Relaxed structures: HfNbSnS6

In HfNbSnS6, every Sn atom was replaced by Zr or Mo. Each began in the structure of HfNbSnS6, and the atoms and the lattice relaxed within its symmetry.

HfNbSnS6 (R3), relaxed in rVV10 (our DFT code):
{"group": "R3", "cell": {"a": 6.419, "c": 17.297}, "sites": [["Hf", "3a", 0, 0, 0.0061], ["Nb", "3a", 0, 0, 0.3205], ["S", "9b", 0.0159, 0.3362, 0.9162], ["S", "9b", 0.028, 0.6806, 0.0837], ["Sn", "3a", 0, 0, 0.6736]]}

HfNbSnS6 (R3), relaxed in r2SCAN+rVV10 (our DFT code):
{"group": "R3", "cell": {"a": 6.311, "c": 17.419}, "sites": [["Hf", "3a", 0, 0, 0.0038], ["Nb", "3a", 0, 0, 0.3252], ["S", "9b", 0.0108, 0.3374, 0.9181], ["S", "9b", 0.0199, 0.6746, 0.082], ["Sn", "3a", 0, 0, 0.6707]]}

HfNbSnS6 (R3), relaxed in LDA (SIESTA):
{"group": "R3", "cell": {"a": 6.227, "c": 16.551}, "sites": [["Hf", "3a", 0, 0, 0.0029], ["Nb", "3a", 0, 0, 0.3262], ["S", "9b", 0.0167, 0.3373, 0.9127], ["S", "9b", 0.0256, 0.6814, 0.0874], ["Sn", "3a", 0, 0, 0.6707]]}

HfNbZrS6 (R3), relaxed in r2SCAN+rVV10 (our DFT code):
{"group": "R3", "cell": {"a": 6.151, "c": 17.616}, "sites": [["Hf", "3a", 0, 0, 0.9999], ["Nb", "3a", 0, 0, 0.6667], ["S", "9b", 0.0034, 0.6759, 0.5828], ["S", "9b", 0.0037, 0.3276, 0.7506], ["Zr", "3a", 0, 0, 0.3334]]}
